Relaxed structures: RuRh3Co2Al6

One point defect at a time was put into RuRh3Co2Al6: Co vacancy; Ru vacancy; Rh vacancy (next to 8 Al, 2 Co and 4 Rh). The perfect cell has 48 atoms. Its lattice was held, and the atoms relaxed.

RuRh3Co2Al6 (P4/mmm), spin-polarized, relaxed in r2SCAN:
{"group": "P4/mmm", "cell": {"a": 2.944, "c": 17.492}, "sites": [["Al", "2g", 0, 0, 0.0867], ["Al", "2g", 0, 0, 0.2424], ["Al", "2g", 0, 0, 0.4168], ["Co", "2h", 0.5, 0.5, 0.1639], ["Rh", "1c", 0.5, 0.5, 0], ["Rh", "2h", 0.5, 0.5, 0.3275], ["Ru", "1d", 0.5, 0.5, 0.5]]}

RuRh3Co2Al6 (P4/mmm), spin-polarized, relaxed in PBEsol:
{"group": "P4/mmm", "cell": {"a": 2.932, "c": 17.503}, "sites": [["Al", "2g", 0, 0, 0.0864], ["Al", "2g", 0, 0, 0.243], ["Al", "2g", 0, 0, 0.4168], ["Co", "2h", 0.5, 0.5, 0.1639], ["Rh", "1c", 0.5, 0.5, 0], ["Rh", "2h", 0.5, 0.5, 0.3275], ["Ru", "1d", 0.5, 0.5, 0.5]]}

A neutral Co vacancy in RuRh3Co2Al6 (P4/mmm), 48-atom cell, spin-polarized, relaxed in r2SCAN:
{"group": "I4mm", "cell": {"a": 5.888, "c": 34.985}, "sites": [["Al", "8c", 0.2475, 0.2475, 0.2935], ["Al", "8c", 0.2478, 0.2478, 0.3711], ["Al", "8c", 0.2492, 0.2492, 0.7067], ["Al", "8c", 0.2495, 0.2495, 0.9583], ["Al", "8c", 0.2497, 0.2497, 0.0416], ["Al", "8c", 0.2499, 0.2499, 0.1288], ["Co", "2a", 0, 0, 0.1677], ["Co", "2a", 0, 0, 0.668], ["Co", "2a", 0, 0, 0.8319], ["Co", "4b", 0, 0.5, 0.1682], ["Co", "4b", 0, 0.5, 0.332], ["Rh", "2a", 0, 0, 0.0861], ["Rh", "2a", 0, 0, 0.2495], ["Rh", "2a", 0, 0, 0.4143], ["Rh", "2a", 0, 0, 0.5864], ["Rh", "2a", 0, 0, 0.7503], ["Rh", "2a", 0, 0, 0.9135], ["Rh", "4b", 0, 0.5, 0.0863], ["Rh", "4b", 0, 0.5, 0.2506], ["Rh", "4b", 0, 0.5, 0.4131], ["Ru", "2a", 0, 0, 0.5005], ["Ru", "2a", 0, 0, 0.9999], ["Ru", "4b", 0, 0.5, 0.4998]]}

A neutral Co vacancy in RuRh3Co2Al6 (P4/mmm), 48-atom cell, spin-polarized, relaxed in PBEsol:
{"group": "I4mm", "cell": {"a": 5.865, "c": 35.006}, "sites": [["Al", "8c", 0.2461, 0.2461, 0.2937], ["Al", "8c", 0.2469, 0.2469, 0.371], ["Al", "8c", 0.2493, 0.2493, 0.7071], ["Al", "8c", 0.2494, 0.2494, 0.9582], ["Al", "8c", 0.2498, 0.2498, 0.0416], ["Al", "8c", 0.2499, 0.2499, 0.1285], ["Co", "2a", 0, 0, 0.1675], ["Co", "2a", 0, 0, 0.6681], ["Co", "2a", 0, 0, 0.8319], ["Co", "4b", 0, 0.5, 0.1683], ["Co", "4b", 0, 0.5, 0.332], ["Rh", "2a", 0, 0, 0.0861], ["Rh", "2a", 0, 0, 0.2492], ["Rh", "2a", 0, 0, 0.4145], ["Rh", "2a", 0, 0, 0.5864], ["Rh", "2a", 0, 0, 0.7505], ["Rh", "2a", 0, 0, 0.9133], ["Rh", "4b", 0, 0.5, 0.0863], ["Rh", "4b", 0, 0.5, 0.2507], ["Rh", "4b", 0, 0.5, 0.413], ["Ru", "2a", 0, 0, 0.5004], ["Ru", "2a", 0, 0, 0.9998], ["Ru", "4b", 0, 0.5, 0.4997]]}

A neutral Ru vacancy in RuRh3Co2Al6 (P4/mmm), 48-atom cell, spin-polarized, relaxed in r2SCAN:
{"group": "I4/mmm", "cell": {"a": 5.888, "c": 34.985}, "sites": [["Al", "16m", 0.2494, 0.2494, 0.4587], ["Al", "16m", 0.2498, 0.2498, 0.1286], ["Al", "16m", 0.25, 0.25, 0.2934], ["Co", "4e", 0, 0, 0.1678], ["Co", "4e", 0, 0, 0.3319], ["Co", "8g", 0, 0.5, 0.1677], ["Rh", "4d", 0, 0.5, 0.25], ["Rh", "4e", 0, 0, 0.0861], ["Rh", "4e", 0, 0, 0.2499], ["Rh", "4e", 0, 0, 0.4147], ["Rh", "8g", 0, 0.5, 0.0853], ["Ru", "2a", 0, 0, 0], ["Ru", "4c", 0, 0.5, 0]]}

A neutral Ru vacancy in RuRh3Co2Al6 (P4/mmm), 48-atom cell, spin-polarized, relaxed in PBEsol:
{"group": "I4/mmm", "cell": {"a": 5.865, "c": 35.006}, "sites": [["Al", "16m", 0.2486, 0.2486, 0.4587], ["Al", "16m", 0.2497, 0.2497, 0.1284], ["Al", "16m", 0.25, 0.25, 0.2933], ["Co", "4e", 0, 0, 0.1678], ["Co", "4e", 0, 0, 0.3319], ["Co", "8g", 0, 0.5, 0.1676], ["Rh", "4d", 0, 0.5, 0.25], ["Rh", "4e", 0, 0, 0.086], ["Rh", "4e", 0, 0, 0.2499], ["Rh", "4e", 0, 0, 0.4145], ["Rh", "8g", 0, 0.5, 0.0852], ["Ru", "2a", 0, 0, 0], ["Ru", "4c", 0, 0.5, 0]]}

A neutral Rh vacancy (next to 8 Al, 2 Co and 4 Rh) in RuRh3Co2Al6 (P4/mmm), 48-atom cell, spin-polarized, relaxed in r2SCAN:
{"group": "I4/mmm", "cell": {"a": 5.888, "c": 34.985}, "sites": [["Al", "16m", 0.2466, 0.2466, 0.4571], ["Al", "16m", 0.2498, 0.2498, 0.1209], ["Al", "16m", 0.2499, 0.2499, 0.2917], ["Co", "4e", 0, 0, 0.0817], ["Co", "4e", 0, 0, 0.4179], ["Co", "8g", 0, 0.5, 0.0812], ["Rh", "2a", 0, 0, 0], ["Rh", "4c", 0, 0.5, 0], ["Rh", "4e", 0, 0, 0.1636], ["Rh", "4e", 0, 0, 0.3361], ["Rh", "8g", 0, 0.5, 0.1635], ["Ru", "4d", 0, 0.5, 0.25], ["Ru", "4e", 0, 0, 0.2499]]}

A neutral Rh vacancy (next to 8 Al, 2 Co and 4 Rh) in RuRh3Co2Al6 (P4/mmm), 48-atom cell, spin-polarized, relaxed in PBEsol:
{"group": "I4/mmm", "cell": {"a": 5.865, "c": 35.006}, "sites": [["Al", "16m", 0.2456, 0.2456, 0.4574], ["Al", "16m", 0.2493, 0.2493, 0.1212], ["Al", "16m", 0.2498, 0.2498, 0.2917], ["Co", "4e", 0, 0, 0.0815], ["Co", "4e", 0, 0, 0.4176], ["Co", "8g", 0, 0.5, 0.0811], ["Rh", "2a", 0, 0, 0], ["Rh", "4c", 0, 0.5, 0], ["Rh", "4e", 0, 0, 0.1636], ["Rh", "4e", 0, 0, 0.3361], ["Rh", "8g", 0, 0.5, 0.1634], ["Ru", "4d", 0, 0.5, 0.25], ["Ru", "4e", 0, 0, 0.2498]]}
